Relaxed structures: ZrAs

One point defect at a time was put into ZrAs: As vacancy; Zr vacancy; O interstitial. The perfect cell has 32 atoms. Its lattice was held, and the atoms relaxed.

ZrAs (Fm-3m), relaxed in PBE (VASP):
{"group": "Fm-3m", "cell": {"a": 5.47}, "sites": [["As", "4a", 0, 0, 0], ["Zr", "4b", 0, 0, 0.5]]}

A neutral As vacancy in ZrAs (Fm-3m), 32-atom cell, relaxed in PBE (VASP):
{"group": "Im-3m", "cell": {"a": 10.941}, "sites": [["As", "6b", 0, 0, 0.5], ["As", "24h", 0, 0.2484, 0.2484], ["Zr", "8c", 0.25, 0.25, 0.25], ["Zr", "12d", 0, 0.25, 0.5], ["Zr", "12e", 0, 0, 0.2605]]}

A neutral Zr vacancy in ZrAs (Fm-3m), 32-atom cell, relaxed in PBE (VASP):
{"group": "Im-3m", "cell": {"a": 10.941}, "sites": [["As", "8c", 0.25, 0.25, 0.25], ["As", "12d", 0, 0.25, 0.5], ["As", "12e", 0, 0, 0.241], ["Zr", "6b", 0, 0, 0.5], ["Zr", "24h", 0, 0.2489, 0.2489]]}

A neutral O interstitial in ZrAs (Fm-3m), 32-atom cell, relaxed in PBE (VASP):
{"group": "I-43m", "cell": {"a": 10.941}, "sites": [["As", "8c", 0.1409, 0.1409, 0.8591], ["As", "24g", 0.122, 0.122, 0.3651], ["O", "2a", 0, 0, 0], ["Zr", "8c", 0.1132, 0.1132, 0.1132], ["Zr", "24g", 0.1133, 0.373, 0.373]]}
